Computed properties of WPt2Ni (P4/mmm)

This crystal was modelled from FePt2Ni (P4/mmm) by replacing Fe by W.

PBEsol: plane-wave DFT (VASP), gave the structure
SevenNet-0: machine-learned potential, relaxed for itself
r2SCAN: meta-GGA DFT (VASP), at the PBEsol geometry
LDA: plane-wave DFT (Quantum ESPRESSO), at the PBEsol geometry

Computing times, on virtual CPUs of a shared server
Method | k-points | One run
PBEsol (VASP) | 9×9×10 | not given
LDA (Quantum ESPRESSO) | 9×9×10 | 4.6 min on 2 CPUs
r2SCAN (VASP) | 9×9×10 | not given
SevenNet-0 | n/a | under 1 s on 1 CPU
One run is the wall time to compute the 4-atom cell from scratch, at fixed geometry with those k-points, plus any analysis of its bands, orbitals and charges, which differs between methods.

The density of states is a broadened average over interpolated bands, and can be 20% or more from the value at the Fermi level itself. The spins were started parallel, and another order may lie lower.

{"space_group": "P4/mmm (No. 123)", "abc_angstrom": [3.819, 3.819, 3.851], "angles": [90, 90, 90], "sites": [["W", "1a", 0, 0, 0], ["Ni", "1c", 0.5, 0.5, 0], ["Pt", "2e", 0, 0.5, 0.5]]}

Property | PBEsol | SevenNet-0 | r2SCAN | LDA
Formation energy (eV/atom) | −0.035 | −0.255 | n/a | n/a
Spin moment per atom (μB) | 0.23 | n/a | 0.45 | 0.00
Volume per atom (Å³) | 14.04 | 14.53 | n/a | n/a
Bulk modulus (GPa) | 288 | 257 | n/a | n/a
Density of states at E_F (states/eV per atom) | 1.49 | n/a | 0.83 | 1.70
Shear modulus (GPa) | 77 | 78 | n/a | n/a

It has no band gap in PBEsol, and the states at the Fermi level are mainly W d, Pt d and Ni d. In Quantum ESPRESSO, PBEsol converged to another spin state. With 12×12×13 k-points in place of 9×9×10, PBEsol gives a spin moment per atom of 0.15 μB. The force field EAM disagrees on the shear modulus, giving 46 GPa.

At 0 K, PBEsol finds no imaginary vibration at the zone centre, though SevenNet-0 finds it unstable, with imaginary vibration in a supercell of 32 atoms (down to 62i cm⁻¹).